La2CuAu3Sb4 (P-4m2)

La2CuAu3Sb4 was built from La2CuAu3Sn4 (P-4m2) by replacing Sn by Sb.

r2SCAN: meta-GGA DFT (VASP), gave the structure
PBEsol: plane-wave DFT (Quantum ESPRESSO), relaxed for itself
PET-MAD-S 1.6: machine-learned potential, relaxed for itself

Computing times, on virtual CPUs of a shared AMD EPYC server
Method | k-points | One run
r2SCAN (VASP) | 7×7×3 | not given
r2SCAN (GPAW) | 7×7×3 | 28 min on 8 CPUs
PBEsol (Quantum ESPRESSO) | 7×7×3 | not given
SCAN+rVV10 (VASP) | 7×7×3 | not given
PET-MAD-S 1.6 | n/a | under 1 s on 1 CPU
One run is the wall time to compute the 10-atom cell from scratch, at fixed geometry with those k-points, plus any analysis of its bands, orbitals and charges, which differs between methods.

A machine-learned potential finds that this structure, once disturbed, distorts and gains at least 23 meV per atom. In a related crystal, the density of states at E_F still moved on a denser k-mesh. The density of states is a broadened average over interpolated bands, and can be 20% or more from the value at the Fermi level itself.

Method | Formation energy (eV/atom) | Volume per atom (Å³) | Density of states at E_F (states/eV per atom)
r2SCAN | −0.572 | 24.68 | 0.29
PBEsol | −0.509 | 23.96 | 0.29
PET-MAD-S 1.6 | −0.570 | 24.34 | n/a

It has no band gap in r2SCAN.

At 0 K, PET-MAD-S 1.6 finds it unstable, with imaginary vibration at the zone centre (down to 33i cm⁻¹).

Tetragonal, P-4m2 (No. 115), with a = 4.821 Å, c = 10.618 Å
Cu 1a (0, 0, 0)
Sb 1c (1/2, 1/2, 1/2), 1d (0, 0, 1/2), 2g (1/2, 0, 0.1204)
La 2g (0, 1/2, 0.2317)
Au 1b (1/2, 1/2, 0), 2g (1/2, 0, 0.3667)